Relaxed structures: MgSnO2

In MgSnO2, every Sn atom was replaced by Cu, Ge or Pb. Each began in the structure of MgSnO2, and the atoms and the lattice relaxed within its symmetry.

MgSnO2 (P4mm), unstable to distortion according to a learned potential, relaxed in rev-vdW-DF2 (VASP):
{"group": "P4mm", "cell": {"a": 3.93, "c": 13.651}, "sites": [["Mg", "1a", 0, 0, 0.327], ["Mg", "1a", 0, 0, 0.6946], ["Mg", "1b", 0.5, 0.5, 0.3513], ["O", "2c", 0, 0.5, 0.009], ["O", "2c", 0, 0.5, 0.3365], ["O", "2c", 0, 0.5, 0.6653], ["Sn", "1a", 0, 0, 0.094], ["Sn", "1b", 0.5, 0.5, 0.5851], ["Sn", "1b", 0.5, 0.5, 0.9264]]}

MgGeO2 (P4mm), unstable to distortion according to a learned potential, relaxed in rev-vdW-DF2 (VASP):
{"group": "P4mm", "cell": {"a": 3.871, "c": 12.265}, "sites": [["Ge", "1a", 0, 0, 0.0799], ["Ge", "1b", 0.5, 0.5, 0.5977], ["Ge", "1b", 0.5, 0.5, 0.9257], ["Mg", "1a", 0, 0, 0.3204], ["Mg", "1a", 0, 0, 0.7022], ["Mg", "1b", 0.5, 0.5, 0.3563], ["O", "2c", 0, 0.5, 0.0018], ["O", "2c", 0, 0.5, 0.3359], ["O", "2c", 0, 0.5, 0.6711]]}

MgPbO2 (P4mm), relaxed in rev-vdW-DF2 (VASP):
{"group": "P4mm", "cell": {"a": 3.996, "c": 13.502}, "sites": [["Mg", "1a", 0, 0, 0.3332], ["Mg", "1a", 0, 0, 0.7033], ["Mg", "1b", 0.5, 0.5, 0.3434], ["O", "2c", 0, 0.5, 0.3393], ["O", "2c", 0, 0.5, 0.6776], ["O", "2c", 0, 0.5, 0.9999], ["Pb", "1a", 0, 0, 0.0889], ["Pb", "1b", 0.5, 0.5, 0.5881], ["Pb", "1b", 0.5, 0.5, 0.9096]]}

MgPbO2 (P4mm), held on the lattice of MgSnO2, relaxed in rev-vdW-DF2 (VASP):
{"group": "P4mm", "cell": {"a": 3.93, "c": 13.644}, "sites": [["Mg", "1a", 0, 0, 0.3306], ["Mg", "1a", 0, 0, 0.7038], ["Mg", "1b", 0.5, 0.5, 0.3463], ["O", "2c", 0, 0.5, 0.0009], ["O", "2c", 0, 0.5, 0.3389], ["O", "2c", 0, 0.5, 0.6762], ["Pb", "1a", 0, 0, 0.091], ["Pb", "1b", 0.5, 0.5, 0.5859], ["Pb", "1b", 0.5, 0.5, 0.9101]]}
